Relaxed structures: AuGaSe2

Biaxial strain was applied to AuGaSe2 in the (110) plane. Positive strain is tensile. Indices refer to the conventional cell of the ordered crystal (P42/m). The atoms and the rest of the lattice relaxed, so that the only stress is the imposed one.

AuGaSe2 (P42/m), -1% biaxial strain in the (110) plane, relaxed in HSE06 (our DFT code):
{"group": "P2/m", "cell": {"a": 6.519, "b": 6.332, "c": 6.568, "beta": 91.32}, "sites": [["Au", "1c", 0, 0, 0.5], ["Au", "1e", 0.5, 0.5, 0], ["Ga", "2i", 0, 0.2501, 0], ["Se", "2m", 0.2078, 0, 0.8107], ["Se", "2n", 0.1979, 0.5, 0.2088]]}

AuGaSe2 (P42/m), -1% biaxial strain in the (110) plane, relaxed in PBEsol (our DFT code):
{"group": "P2/m", "cell": {"a": 6.024, "b": 6.315, "c": 6.063, "beta": 91.07}, "sites": [["Au", "1c", 0, 0, 0.5], ["Au", "1e", 0.5, 0.5, 0], ["Ga", "2i", 0, 0.2499, 0], ["Se", "2m", 0.2473, 0, 0.8176], ["Se", "2n", 0.1902, 0.5, 0.2476]]}

AuGaSe2 (P42/m), -1% biaxial strain in the (110) plane, relaxed in r2SCAN (our DFT code):
{"group": "P2/m", "cell": {"a": 6.185, "b": 6.338, "c": 6.225, "beta": 91.18}, "sites": [["Au", "1c", 0, 0, 0.5], ["Au", "1e", 0.5, 0.5, 0], ["Ga", "2i", 0, 0.2503, 0], ["Se", "2m", 0.2346, 0, 0.8167], ["Se", "2n", 0.1917, 0.5, 0.2353]]}

AuGaSe2 (P42/m), -1% biaxial strain in the (110) plane, relaxed in LDA (GPAW):
{"group": "P2/m", "cell": {"a": 5.803, "b": 6.258, "c": 5.81, "beta": 90.92}, "sites": [["Au", "1c", 0, 0, 0.5], ["Au", "1e", 0.5, 0.5, 0], ["Ga", "2i", 0, 0.2501, 0], ["Se", "2m", 0.2661, 0, 0.8226], ["Se", "2n", 0.185, 0.5, 0.2669]]}

AuGaSe2 (P42/m), +1% biaxial strain in the (110) plane, relaxed in HSE06 (our DFT code):
{"group": "P2/m", "cell": {"a": 6.504, "b": 6.46, "c": 6.552, "beta": 91.24}, "sites": [["Au", "1d", 0.5, 0, 0], ["Au", "1f", 0, 0.5, 0.5], ["Ga", "2i", 0, 0.2499, 0], ["Se", "2m", 0.1958, 0, 0.2076], ["Se", "2n", 0.2066, 0.5, 0.8121]]}

AuGaSe2 (P42/m), +1% biaxial strain in the (110) plane, relaxed in PBEsol (our DFT code):
{"group": "P2/m", "cell": {"a": 6.04, "b": 6.442, "c": 6.075, "beta": 90.96}, "sites": [["Au", "1d", 0.5, 0, 0], ["Au", "1f", 0, 0.5, 0.5], ["Ga", "2i", 0, 0.2499, 0], ["Se", "2m", 0.1884, 0, 0.244], ["Se", "2n", 0.2436, 0.5, 0.8187]]}

AuGaSe2 (P42/m), +1% biaxial strain in the (110) plane, relaxed in r2SCAN (our DFT code):
{"group": "P2/m", "cell": {"a": 6.186, "b": 6.466, "c": 6.225, "beta": 91.1}, "sites": [["Au", "1d", 0.5, 0, 0], ["Au", "1f", 0, 0.5, 0.5], ["Ga", "2i", 0, 0.2499, 0], ["Se", "2m", 0.1898, 0, 0.233], ["Se", "2n", 0.2323, 0.5, 0.818]]}

AuGaSe2 (P42/m), +1% biaxial strain in the (110) plane, relaxed in LDA (GPAW):
{"group": "P2/m", "cell": {"a": 5.823, "b": 6.385, "c": 5.843, "beta": 90.86}, "sites": [["Au", "1d", 0.5, 0, 0], ["Au", "1f", 0, 0.5, 0.5], ["Ga", "2i", 0, 0.2499, 0], ["Se", "2m", 0.1833, 0, 0.2621], ["Se", "2n", 0.2616, 0.5, 0.8234]]}

AuGaSe2 (P42/m), +2% biaxial strain in the (110) plane, relaxed in HSE06 (our DFT code):
{"group": "P2/m", "cell": {"a": 6.478, "b": 6.524, "c": 6.572, "beta": 92.43}, "sites": [["Au", "1d", 0.5, 0, 0], ["Au", "1f", 0, 0.5, 0.5], ["Ga", "2i", 0, 0.2498, 0], ["Se", "2m", 0.199, 0, 0.2073], ["Se", "2n", 0.2054, 0.5, 0.8165]]}

AuGaSe2 (P42/m), +2% biaxial strain in the (110) plane, relaxed in PBEsol (our DFT code):
{"group": "P2/m", "cell": {"a": 6.031, "b": 6.506, "c": 6.105, "beta": 91.89}, "sites": [["Au", "1d", 0.5, 0, 0], ["Au", "1f", 0, 0.5, 0.5], ["Ga", "2i", 0, 0.2498, 0], ["Se", "2m", 0.1913, 0, 0.2423], ["Se", "2n", 0.2415, 0.5, 0.8224]]}

AuGaSe2 (P42/m), +2% biaxial strain in the (110) plane, relaxed in r2SCAN (our DFT code):
{"group": "P2/m", "cell": {"a": 6.176, "b": 6.53, "c": 6.25, "beta": 92.09}, "sites": [["Au", "1d", 0.5, 0, 0], ["Au", "1f", 0, 0.5, 0.5], ["Ga", "2i", 0, 0.2498, 0], ["Se", "2m", 0.1928, 0, 0.2317], ["Se", "2n", 0.2304, 0.5, 0.8219]]}

AuGaSe2 (P42/m), +2% biaxial strain in the (110) plane, relaxed in LDA (GPAW):
{"group": "P2/m", "cell": {"a": 5.829, "b": 6.448, "c": 5.867, "beta": 91.68}, "sites": [["Au", "1d", 0.5, 0, 0], ["Au", "1f", 0, 0.5, 0.5], ["Ga", "2i", 0, 0.2498, 0], ["Se", "2m", 0.1861, 0, 0.26], ["Se", "2n", 0.2589, 0.5, 0.8271]]}

AuGaSe2 (P42/m), +2% biaxial strain in the (110) plane, other dimensions held, relaxed in HSE06 (our DFT code):
{"group": "P2/m", "cell": {"a": 6.599, "b": 6.524, "c": 6.599, "beta": 91.13}, "sites": [["Au", "1c", 0, 0, 0.5], ["Au", "1e", 0.5, 0.5, 0], ["Ga", "2i", 0, 0.2499, 0], ["Se", "2m", 0.2011, 0, 0.1962], ["Se", "2n", 0.1885, 0.5, 0.7995]]}

AuGaSe2 (P42/m), +2% biaxial strain in the (110) plane, other dimensions held, relaxed in PBEsol (our DFT code):
{"group": "P2/m", "cell": {"a": 6.109, "b": 6.506, "c": 6.109, "beta": 91.13}, "sites": [["Au", "1c", 0, 0, 0.5], ["Au", "1e", 0.5, 0.5, 0], ["Ga", "2i", 0, 0.2499, 0], ["Se", "2m", 0.2389, 0, 0.1897], ["Se", "2n", 0.1807, 0.5, 0.7616]]}

AuGaSe2 (P42/m), +2% biaxial strain in the (110) plane, other dimensions held, relaxed in r2SCAN (our DFT code):
{"group": "P2/m", "cell": {"a": 6.265, "b": 6.53, "c": 6.265, "beta": 91.13}, "sites": [["Au", "1c", 0, 0, 0.5], ["Au", "1e", 0.5, 0.5, 0], ["Ga", "2i", 0, 0.2499, 0], ["Se", "2m", 0.2273, 0, 0.1907], ["Se", "2n", 0.1821, 0.5, 0.7733]]}

AuGaSe2 (P42/m), +2% biaxial strain in the (110) plane, other dimensions held, relaxed in LDA (GPAW) (doubtful: it relaxed to a cell whose proportions differ from the given one's by over 8%):
{"group": "P2/m", "cell": {"a": 5.877, "b": 6.448, "c": 5.877, "beta": 91.13}, "sites": [["Au", "1c", 0, 0, 0.5], ["Au", "1e", 0.5, 0.5, 0], ["Ga", "2i", 0, 0.2499, 0], ["Se", "2m", 0.2575, 0, 0.1848], ["Se", "2n", 0.1753, 0.5, 0.7433]]}
